Relaxed structures: ZnSiO3

A uniaxial stress strained ZnSiO3 along [010]. Positive strain is tensile. Indices refer to the conventional cell of the ordered crystal (C2/m). The atoms and the rest of the lattice relaxed, so that the only stress is the imposed one.

ZnSiO3 (C2/m), +1% uniaxial strain along [010], relaxed in PBE:
{"group": "C2/m", "cell": {"a": 12.229, "b": 2.88, "c": 5.822, "beta": 105.84}, "sites": [["O", "4i", 0.0229, 0.5, 0.2735], ["O", "4i", 0.1709, 0, 0.1348], ["O", "4i", 0.1832, 0, 0.5588], ["Si", "4i", 0.1631, 0.5, 0.3158], ["Zn", "4i", 0.0848, 0, 0.7895]]}

ZnSiO3 (C2/m), +1% uniaxial strain along [010], relaxed in r2SCAN:
{"group": "C2/m", "cell": {"a": 12.095, "b": 2.84, "c": 5.743, "beta": 105.7}, "sites": [["O", "4i", 0.0228, 0.5, 0.2722], ["O", "4i", 0.1716, 0, 0.1337], ["O", "4i", 0.1829, 0, 0.5579], ["Si", "4i", 0.1632, 0.5, 0.3154], ["Zn", "4i", 0.0855, 0, 0.7889]]}

ZnSiO3 (C2/m), +2% uniaxial strain along [010], relaxed in PBE:
{"group": "C2/m", "cell": {"a": 12.175, "b": 2.908, "c": 5.828, "beta": 105.92}, "sites": [["O", "4i", 0.0226, 0.5, 0.2732], ["O", "4i", 0.1706, 0, 0.1351], ["O", "4i", 0.1833, 0, 0.5594], ["Si", "4i", 0.1634, 0.5, 0.3149], ["Zn", "4i", 0.0845, 0, 0.7894]]}

ZnSiO3 (C2/m), +2% uniaxial strain along [010], relaxed in r2SCAN:
{"group": "C2/m", "cell": {"a": 12.043, "b": 2.868, "c": 5.747, "beta": 105.78}, "sites": [["O", "4i", 0.0225, 0.5, 0.272], ["O", "4i", 0.1713, 0, 0.1339], ["O", "4i", 0.183, 0, 0.5584], ["Si", "4i", 0.1635, 0.5, 0.3144], ["Zn", "4i", 0.0851, 0, 0.7887]]}

ZnSiO3 (C2/m), +3% uniaxial strain along [010], relaxed in PBE:
{"group": "C2/m", "cell": {"a": 12.121, "b": 2.937, "c": 5.834, "beta": 106.0}, "sites": [["O", "4i", 0.0223, 0.5, 0.273], ["O", "4i", 0.1704, 0, 0.1353], ["O", "4i", 0.1834, 0, 0.56], ["Si", "4i", 0.1636, 0.5, 0.3138], ["Zn", "4i", 0.0842, 0, 0.7893]]}

ZnSiO3 (C2/m), +3% uniaxial strain along [010], relaxed in r2SCAN:
{"group": "C2/m", "cell": {"a": 11.992, "b": 2.896, "c": 5.752, "beta": 105.86}, "sites": [["O", "4i", 0.0223, 0.5, 0.2718], ["O", "4i", 0.1711, 0, 0.1341], ["O", "4i", 0.1831, 0, 0.5589], ["Si", "4i", 0.1638, 0.5, 0.3134], ["Zn", "4i", 0.0848, 0, 0.7884]]}

ZnSiO3 (C2/m), +3% uniaxial strain along [010], other dimensions held, relaxed in PBE:
{"group": "C2/m", "cell": {"a": 12.286, "b": 2.937, "c": 5.816, "beta": 105.77}, "sites": [["O", "4i", 0.024, 0.5, 0.2757], ["O", "4i", 0.1691, 0, 0.134], ["O", "4i", 0.1843, 0, 0.562], ["Si", "4i", 0.1638, 0.5, 0.3141], ["Zn", "4i", 0.082, 0, 0.7871]]}

ZnSiO3 (C2/m), +3% uniaxial strain along [010], other dimensions held, relaxed in r2SCAN:
{"group": "C2/m", "cell": {"a": 12.149, "b": 2.896, "c": 5.738, "beta": 105.62}, "sites": [["O", "4i", 0.0239, 0.5, 0.2745], ["O", "4i", 0.1698, 0, 0.1328], ["O", "4i", 0.184, 0, 0.5611], ["Si", "4i", 0.1639, 0.5, 0.3136], ["Zn", "4i", 0.0827, 0, 0.7863]]}
